Relaxed structures: Ga4GeO8

In Ga4GeO8, a fraction x of the Ga atoms was replaced by Al. Every composition used one cell of 13 atoms with 4 of these sites, and the atoms and the lattice relaxed.

AlGa3GeO8 (Cm), relaxed in PBEsol:
{"group": "Cm", "cell": {"a": 12.078, "b": 2.983, "c": 9.356, "beta": 124.92}, "sites": [["Al", "2a", 0.257, 0.5, 0.3619], ["Ga", "2a", 0.0349, 0.5, 0.7156], ["Ga", "2a", 0.2421, 0, 0.6376], ["Ga", "2a", 0.4599, 0, 0.2833], ["Ge", "2a", 0.0031, 0, 0.0039], ["O", "2a", 0.065, 0.5, 0.9328], ["O", "2a", 0.1107, 0, 0.694], ["O", "2a", 0.1468, 0.5, 0.4578], ["O", "2a", 0.1628, 0, 0.2224], ["O", "2a", 0.3436, 0.5, 0.7824], ["O", "2a", 0.3518, 0, 0.5303], ["O", "2a", 0.385, 0.5, 0.3074], ["O", "2a", 0.4375, 0, 0.0706]]}

Al3GaGeO8 (Cm), relaxed in PBEsol:
{"group": "Cm", "cell": {"a": 11.896, "b": 2.95, "c": 9.221, "beta": 124.47}, "sites": [["Al", "2a", 0.0379, 0.5, 0.7145], ["Al", "2a", 0.2388, 0, 0.6375], ["Al", "2a", 0.4667, 0, 0.2866], ["Ga", "2a", 0.2619, 0.5, 0.3629], ["Ge", "2a", 0.4969, 0.5, 0.9962], ["O", "2a", 0.0578, 0.5, 0.92], ["O", "2a", 0.1066, 0, 0.6916], ["O", "2a", 0.144, 0.5, 0.466], ["O", "2a", 0.1623, 0, 0.2145], ["O", "2a", 0.3321, 0.5, 0.7802], ["O", "2a", 0.3569, 0, 0.5458], ["O", "2a", 0.3975, 0.5, 0.3071], ["O", "2a", 0.4404, 0, 0.0772]]}
